Crystal record: Nd3Mn9Si2Sb3 (P-62m)

The starting structure is that of Ho3Rh9Sn3Si2 (P-62m), with Ho replaced by Nd, Rh replaced by Mn, and Sn replaced by Sb.

Method
VASP relaxed the atoms and the lattice in PBE, with PBE PAW potentials (Si, Mn_pv, Sb, Nd_3), a 520 eV cutoff, Gaussian smearing of 0.1 eV and 3×3×7 k-points along the computed cell's own vectors. The spins are collinear and spin–orbit coupling is left out, so no moment has an orbital part. An atom's moment is the part within a sphere round it, so the atoms' moments needn't add up to the cell's. In a test, such moments on V to Ni lay typically 0.2 to 0.4 μB from measured ordered moments. In a test, a search of spin orders like the one below ended with antiparallel spins for three in four known antiferromagnets, and with parallel ones for seven in eight ferromagnets.

Computing times, on virtual CPUs of a shared server
Method | k-points | Work | Runs | Total CPU time
PBE (VASP) | 3×3×7 | 1 cell of 17 atoms, relaxed | 6 | 2.4 h
A total includes any relaxation, mostly from another method's geometry, and further runs for band edges, spin states, other properties or references, whose cells and meshes can differ.

The 4f electrons of Nd are frozen in the core, as in Nd³⁺, so no computed moment includes theirs. By Hund's rules the free ion has 3.27 μB, from spin and orbit together, and a crystal's field can lower that. The PBE formation energy is against the pure elements, each relaxed by the same method, and has no fitted corrections. In a test on known compounds, such values lay typically 0.05 eV per atom from measured enthalpies, and over 0.18 in one case of ten. It doesn't show whether the crystal is stable against other compounds.

Results
Net spin moment of the 17-atom cell, without the 4f electrons of Nd: PBE gives 20.64 μB
Formation energy: PBE gives −0.076 eV/atom
Volume: PBE gives 17.60 Å³ per atom

In PBE the state given has parallel spins, and no gap or one of under 0.1 eV. Its spins started with sizes of 4 μB on Mn. The crystal was first relaxed from a start with parallel spins, and two other patterns of signs were then tried at that geometry. The first state is the one given. The nearest other had antiparallel spins that don't cancel, with a net moment of 7.65 μB for this cell, and lay 6 meV per atom of Mn above it. So small a difference leaves the true order open. The relaxation kept the symmetry of the atoms and their starting spins. Any distortions of under 0.02 Å were then averaged out.

Structure
The crystal is hexagonal, P-62m (No. 189), with a = 9.550 Å, c = 3.788 Å. These and the sites are of the conventional cell, and the computed one has 17 atoms.

Element | Site | Position | Spin moment in PBE, without the 4f electrons of Nd (μB)
Si | 2d | 1/3, 2/3, 1/2 | −0.12
Mn | 6j | 0.2992, 0.4925, 0 | 2.30
Mn | 3f | 0, 0.1500, 0 | 2.60
Sb | 3g | 0, 0.7540, 1/2 | −0.09
Nd | 3g | 0, 0.3995, 1/2 | −0.18